Relaxed structures: Ge2MoCrTe6

Biaxial strain was applied to a sheet of Ge2MoCrTe6 in its plane. Positive strain is tensile. Only the atoms relaxed in the strained cells.

A sheet of Ge2MoCrTe6, spin-polarized, relaxed in PBE (Quantum ESPRESSO):
10
Lattice="6.979 0 0 -3.4895 6.044 0 0 0 16.4002" pbc="T T F"
Te 2.579 0.034 6.451
Te 5.66 2.216 6.451
Te 2.229 3.794 6.451
Ge 0 0 6.99
Cr 3.489 2.015 8.199
Mo 0 4.029 8.199
Ge 0 0 9.407
Te 4.4 0.034 9.946
Te 1.319 2.216 9.946
Te 4.75 3.794 9.946

A sheet of Ge2MoCrTe6, -2% biaxial strain in its plane, spin-polarized, relaxed in PBE (Quantum ESPRESSO):
10
Lattice="6.8397 0 0 -3.4198 5.9233 0 0 0 16.4002" pbc="T T F"
Te 2.551 0.037 6.406
Te 5.532 2.191 6.406
Te 2.177 3.695 6.406
Ge 0 0 6.989
Cr 3.42 1.974 8.199
Mo 0 3.949 8.199
Ge 0 0 9.408
Te 4.289 0.037 9.991
Te 1.308 2.191 9.991
Te 4.663 3.695 9.991

A sheet of Ge2MoCrTe6, -1% biaxial strain in its plane, spin-polarized, relaxed in PBE (Quantum ESPRESSO):
10
Lattice="6.9095 0 0 -3.4547 5.9838 0 0 0 16.4002" pbc="T T F"
Te 2.564 0.036 6.429
Te 5.596 2.203 6.429
Te 2.203 3.745 6.429
Ge 0 0 6.99
Cr 3.455 1.995 8.199
Mo 0 3.989 8.199
Ge 0 0 9.407
Te 4.345 0.036 9.968
Te 1.313 2.203 9.968
Te 4.706 3.745 9.968

A sheet of Ge2MoCrTe6, +1% biaxial strain in its plane, spin-polarized, relaxed in PBE (Quantum ESPRESSO):
10
Lattice="7.049 0 0 -3.5245 6.1047 0 0 0 16.4002" pbc="T T F"
Te 2.594 0.032 6.472
Te 5.725 2.231 6.472
Te 2.255 3.842 6.472
Ge 0 0 6.99
Cr 3.525 2.035 8.199
Mo 0 4.07 8.199
Ge 0 0 9.407
Te 4.455 0.032 9.925
Te 1.325 2.231 9.925
Te 4.794 3.842 9.925

A sheet of Ge2MoCrTe6, +2% biaxial strain in its plane, spin-polarized, relaxed in PBE (Quantum ESPRESSO):
10
Lattice="7.1188 0 0 -3.5594 6.1651 0 0 0 16.4002" pbc="T T F"
Te 2.61 0.029 6.493
Te 5.789 2.246 6.493
Te 2.279 3.89 6.493
Ge 0 0 6.99
Cr 3.559 2.055 8.199
Mo 0 4.11 8.199
Ge 0 0 9.407
Te 4.509 0.029 9.904
Te 1.33 2.246 9.904
Te 4.839 3.89 9.904
